Computed properties of Ru2Ni9As (P4/mmm)

This crystal was derived from Fe2Ni9As (P4/mmm) by replacing Fe by Ru.

How was it computed?
VASP relaxed the cell in PBEsol, with PBE PAW potentials (Ni, As, Ru_pv), a 450 eV cutoff, Gaussian smearing of 0.1 eV. That geometry also served for MGGAC (VASP). A copy was also relaxed with the machine-learned potential PET-OMat-S and r2SCAN (VASP).

Computing times, on virtual CPUs of a shared Intel Xeon server
Method | k-points | One run
PBEsol (VASP) | 9×9×3 | not given
MGGAC (VASP) | 9×9×3 | not given
r2SCAN (VASP) | 9×9×3 | not given
PET-OMat-S | n/a | under 1 s on 1 CPU
PBEsol+DMFT (w2dynamics) | 10×10×4 | 16 min on 16 CPUs
One run is the wall time to compute the 12-atom cell from scratch, at fixed geometry with those k-points, plus any analysis of its bands, orbitals and charges, which differs between methods. DMFT's k-points and times are for primitive cells, which can have fewer atoms, and one run covers its bands and all the iterations of its loop.

The properties listed below are for a state with no moment on Ni. MGGAC is a meta-GGA whose exchange comes from a model hole and depends on the kinetic energy density alone. The density of states is a broadened average over interpolated bands, and can be 20% or more from the value at the Fermi level itself.

Where are the atoms?
The crystal is tetragonal (P4/mmm). Its primitive cell in POSCAR format:
Ru2Ni9As
1.0
3.5393 0 0
0 3.5393 0
0 0 10.6649
Ru Ni As
2 9 1
Direct
0 0 0.334
0 0 0.666
0.5 0.5 0
0 0.5 0.5
0.5 0 0.5
0.5 0.5 0.3322
0.5 0.5 0.6678
0 0.5 0.1663
0 0.5 0.8337
0.5 0 0.1663
0.5 0 0.8337
0 0 0

What is known of its stability?
At 0 K, PET-OMat-S finds no imaginary vibration in a supercell of 48 atoms. In PBEsol it is unstable against its elements.

What does the calculation predict?
Property | Method and value
Formation energy (eV/atom) | PBEsol gives 0.036, PET-OMat-S gives 0.056, r2SCAN gives 0.091
Volume per atom (Å³) | PBEsol gives 11.13, PET-OMat-S gives 11.61, r2SCAN gives 11.26
Bulk modulus (GPa) | PET-OMat-S gives 190
Density of states within 0.4 eV of E_F (states/eV per atom) | PBEsol gives 1.60, MGGAC gives 1.46, r2SCAN gives 1.54

It has no band gap in PBEsol, and the states at the Fermi level are mainly Ni d and Ru d. Dynamical mean-field theory (PBEsol+DMFT in w2dynamics; U = 8.5 eV and J = 0.93 eV on Ni d; U = 4.7 eV and J = 0.62 eV on Ru d; a static U of 2 eV on As p) describes the paramagnet at 600 K. Such results depend on U and J, and some true Mott insulators stay metals. The paramagnet is a Fermi liquid. It has a mass enhancement of 1.6 and no large unscreened d moment.